Relaxed structures: Cr5Te8

Biaxial strain was applied to Cr5Te8 in the (0001) plane. Positive strain is tensile. The atoms and the rest of the lattice relaxed, so that the only stress is the imposed one.

Cr5Te8 (P-3m1), spin-polarized, relaxed in PBE (Quantum ESPRESSO):
{"group": "P-3m1", "cell": {"a": 7.892, "c": 6.174}, "sites": [["Cr", "1a", 0, 0, 0], ["Cr", "1b", 0, 0, 0.5], ["Cr", "3e", 0, 0.5, 0], ["Te", "2d", "1/3", "2/3", 0.7593], ["Te", "6i", 0.1677, 0.3353, 0.2486]]}

Cr5Te8 (P-3m1), -2% biaxial strain in the (0001) plane, spin-polarized, relaxed in PBE (Quantum ESPRESSO):
{"group": "P-3m1", "cell": {"a": 7.734, "c": 6.321}, "sites": [["Cr", "1a", 0, 0, 0], ["Cr", "1b", 0, 0, 0.5], ["Cr", "3e", 0, 0.5, 0], ["Te", "2d", "1/3", "2/3", 0.7577], ["Te", "6i", 0.1682, 0.3365, 0.2492]]}

Cr5Te8 (P-3m1), -1% biaxial strain in the (0001) plane, spin-polarized, relaxed in PBE (Quantum ESPRESSO):
{"group": "P-3m1", "cell": {"a": 7.813, "c": 6.245}, "sites": [["Cr", "1a", 0, 0, 0], ["Cr", "1b", 0, 0, 0.5], ["Cr", "3e", 0, 0.5, 0], ["Te", "2d", "1/3", "2/3", 0.7584], ["Te", "6i", 0.168, 0.336, 0.249]]}

Cr5Te8 (P-3m1), +1% biaxial strain in the (0001) plane, spin-polarized, relaxed in PBE (Quantum ESPRESSO):
{"group": "P-3m1", "cell": {"a": 7.971, "c": 6.107}, "sites": [["Cr", "1a", 0, 0, 0], ["Cr", "1b", 0, 0, 0.5], ["Cr", "3e", 0, 0.5, 0], ["Te", "2d", "1/3", "2/3", 0.7604], ["Te", "6i", 0.1673, 0.3345, 0.248]]}

Cr5Te8 (P-3m1), +2% biaxial strain in the (0001) plane, spin-polarized, relaxed in PBE (Quantum ESPRESSO) (doubtful):
{"group": "P-3m1", "cell": {"a": 8.05, "c": 6.042}, "sites": [["Cr", "1a", 0, 0, 0], ["Cr", "1b", 0, 0, 0.5], ["Cr", "3e", 0, 0.5, 0], ["Te", "2d", "1/3", "2/3", 0.7618], ["Te", "6i", 0.1668, 0.3336, 0.2473]]}

Cr5Te8 (P-3m1), +2% biaxial strain in the (0001) plane, other dimensions held, spin-polarized, relaxed in PBE (Quantum ESPRESSO):
{"group": "P-3m1", "cell": {"a": 8.05, "c": 6.174}, "sites": [["Cr", "1a", 0, 0, 0], ["Cr", "1b", 0, 0, 0.5], ["Cr", "3e", 0, 0.5, 0], ["Te", "2d", "1/3", "2/3", 0.7664], ["Te", "6i", 0.1662, 0.3324, 0.2446]]}
